Crystal record: BaSrBr2I2 (Imma)

BaSrBr2I2 was modelled from BaBrI (P4/nmm) by replacing 50% of the Ba by Sr in an ordered pattern.

Method
Structure relaxed by r2SCAN in our DFT code. Also run on that structure: the hybrid HSE06 (VASP). Relaxed separately: PBEsol (our DFT code) and the machine-learned potential PET-OMat-S.

Computing times, on virtual CPUs of a shared AMD EPYC server
Method | k-points | One run
r2SCAN (our DFT code) | 4×4×4 | 83 s on 1 CPU
PBEsol (our DFT code) | 4×4×4 | 42 s on 1 CPU
TPSS (VASP) | 4×4×4 | not given
TASK (VASP) | 4×4×4 | not given
B3LYP (VASP) | 2×2×2 | not given
HSE06 (VASP) | 2×2×2 | not given
PET-OMat-S | n/a | under 1 s on 1 CPU
One run is the wall time to compute the 12-atom cell from scratch, at fixed geometry with those k-points, plus any analysis of its bands, orbitals and charges, which differs between methods.

A machine-learned potential finds that this structure, once disturbed, distorts and gains at least 6 meV per atom. Spin-orbit coupling is left out of the properties listed below, though the crystal holds I. The formation energy's elemental references include the Br2 molecule and the I2 molecule.

Structure
The crystal is orthorhombic, Imma (No. 74), with a = 7.202 Å, b = 7.234 Å, c = 17.124 Å. Its sites are Br 8g (1/4, 0.004, 3/4); I 4e (0, 1/4, 0.4374), 4e (0, 3/4, 0.0711); Sr 4e (0, 1/4, 0.6410); Ba 4e (0, 1/4, 0.1320).

Properties
Property | r2SCAN | HSE06 | PBEsol | PET-OMat-S
Band gap (eV) | 4.15 | 4.69 | 3.44 | n/a
Formation energy (eV/atom) | −2.383 | n/a | −2.156 | −2.083
Volume per atom (Å³) | 37.17 | n/a | 35.08 | 38.08
Bulk modulus (GPa) | n/a | n/a | 27 | n/a
Harmonic-mean electron mass (m_e) | 0.492 | n/a | 0.475 | n/a
Harmonic-mean hole mass (m_e) | 1.11 | n/a | 0.92 | n/a

In r2SCAN the gap is direct in this ordered cell; the valence edge is mainly I p and Br p; the conduction edge is mainly Ba d and Sr d. Local-orbital PBEsol in the program CP2K disagrees on the harmonic-mean electron mass, giving 0.263 m_e.

Stability
At 0 K, r2SCAN finds a vibration that is very soft or unstable.